Relaxed structures: FeNi2

In FeNi2, one Ni atom in 18 was replaced by Li or Mn. All runs used one cell of 27 atoms, in which the atoms and the lattice relaxed.

Li substituting for Ni in FeNi2 (P-3m1), 1 in 18, spin-polarized, relaxed in PBEsol:
{"group": "R3m", "cell": {"a": 7.403, "c": 18.176}, "sites": [["Fe", "9b", 0.1094, 0.5547, 0.5551], ["Fe", "9b", 0.1108, 0.5554, 0.2223], ["Fe", "9b", 0.111, 0.2221, 0.2222], ["Li", "3a", 0, 0, 0.0038], ["Ni", "3a", 0, 0, 0.3329], ["Ni", "3a", 0, 0, 0.6663], ["Ni", "9b", 0.2213, 0.4426, 0.7787], ["Ni", "9b", 0.2214, 0.4429, 0.111], ["Ni", "9b", 0.2218, 0.1109, 0.778], ["Ni", "18c", 0.0005, 0.335, 0.9993]]}

Li substituting for Ni in FeNi2 (P-3m1), 1 in 18, spin-polarized, relaxed in r2SCAN:
{"group": "R3m", "cell": {"a": 7.494, "c": 18.325}, "sites": [["Fe", "9b", 0.2217, 0.4433, 0.7775], ["Fe", "9b", 0.222, 0.4441, 0.1112], ["Fe", "9b", 0.2221, 0.4441, 0.4449], ["Li", "3a", 0, 0, 0.9945], ["Ni", "3a", 0, 0, 0.3335], ["Ni", "3a", 0, 0, 0.6673], ["Ni", "9b", 0.1082, 0.5541, 0.555], ["Ni", "9b", 0.1092, 0.5546, 0.223], ["Ni", "9b", 0.1106, 0.2213, 0.2221], ["Ni", "18c", 0.0022, 0.334, 0.3339]]}

Mn substituting for Ni in FeNi2 (P-3m1), 1 in 18, spin-polarized, relaxed in PBEsol:
{"group": "R3m", "cell": {"a": 7.411, "c": 18.27}, "sites": [["Fe", "9b", 0.1102, 0.5551, 0.8872], ["Fe", "9b", 0.1108, 0.5554, 0.5558], ["Fe", "9b", 0.1109, 0.2217, 0.5557], ["Mn", "3a", 0, 0, 0.3368], ["Ni", "3a", 0, 0, 0.6663], ["Ni", "3a", 0, 0, 0.9997], ["Ni", "9b", 0.2208, 0.4415, 0.1123], ["Ni", "9b", 0.2221, 0.4441, 0.7774], ["Ni", "9b", 0.2222, 0.4443, 0.4449], ["Ni", "18c", 0.0005, 0.3336, 0.3329]]}

Mn substituting for Ni in FeNi2 (P-3m1), 1 in 18, spin-polarized, relaxed in r2SCAN:
{"group": "R3m", "cell": {"a": 7.502, "c": 18.446}, "sites": [["Fe", "9b", 0.2209, 0.4418, 0.4464], ["Fe", "9b", 0.2219, 0.4438, 0.7774], ["Fe", "9b", 0.222, 0.111, 0.4444], ["Mn", "3a", 0, 0, 0.6625], ["Ni", "3a", 0, 0, 0.3337], ["Ni", "3a", 0, 0, 0.9999], ["Ni", "9b", 0.1065, 0.5532, 0.2212], ["Ni", "9b", 0.1108, 0.5554, 0.8888], ["Ni", "9b", 0.111, 0.5555, 0.5562], ["Ni", "18c", 0.002, 0.3343, 0.0002]]}
